NaLaTi2O6 (C2/m)

This crystal was derived from KLaTi2O6 (C2/m; itself a constructed crystal) by replacing K by Na.

Structure relaxed by HSE06 in our DFT code. Also run on that structure: SCAN (VASP). Relaxed separately: r2SCAN (our DFT code) and the machine-learned potential SevenNet-0.

Computing times, on virtual CPUs of a shared AMD EPYC server
Method | k-points | One run
HSE06 (our DFT code) | 5×5×4 | 62 s on 2 CPUs
HSE06 (VASP) | 3×3×3 | not given
r2SCAN (our DFT code) | 5×5×4 | 35 s on 1 CPU
SCAN (VASP) | 5×5×4 | not given
LMBJ (VASP) | 5×5×4 | not given
DD-RSH-CAM (VASP) | 3×3×3 | not given
HSE06+BSE (VASP) | 5×5×4 | not given
SevenNet-0 | n/a | under 1 s on 1 CPU
One run is the wall time to compute the 10-atom cell from scratch, at fixed geometry with those k-points, plus any analysis of its bands, orbitals and charges, which differs between methods. One run of DD-RSH-CAM (VASP) leaves out the run for its permittivity. Semilocal runs correct the energies, forces and stresses of HSE06 (VASP) for a coarse k-mesh, and a single run's time leaves them out. The time of a method with +BSE in its name includes its semilocal bands and screening, but not the run whose gap it borrows.

Property | HSE06 | r2SCAN | SevenNet-0 | SCAN
Band gap (eV) | 5.32 | 4.07 | n/a | 4.09
Formation energy (eV/atom) | −3.136 | −3.237 | −3.053 | n/a
Volume per atom (Å³) | 15.92 | 15.92 | 16.29 | n/a
Bulk modulus (GPa) | n/a | n/a | 65 | n/a
Harmonic-mean electron mass (m_e) | n/a | 1.921 | n/a | 1.601
Harmonic-mean hole mass (m_e) | n/a | 2.27 | n/a | 2.37

In HSE06 the gap is direct; the valence edge is mainly O p; the conduction edge is mainly Ti d. The hybrid DD-RSH-CAM in the program VASP disagrees on the band gap, giving 7.15 eV.

A sample of this composition has been made, with a cell that fits R-3c (Jimenez et al., 2009).

At 0 K, PBEsol in our DFT code finds it unstable, with imaginary vibration at the zone centre (down to 25i cm⁻¹).

Monoclinic, C2/m (No. 12), with a = 10.832 Å, b = 5.401 Å, c = 5.834 Å, β = 111.1°
O 4i (0.6627, 0, 0.315), 8j (0.3666, 0.250, 0.152)
Na 2a (0, 0, 0)
Ti 4i (0.7282, 0, 0.088)
La 2d (0, 1/2, 1/2)

Na has 4 O at 2.37 Å; La has 6 O at 2.37 to 2.43 Å; Ti has 5 O at 1.71 to 1.95 Å.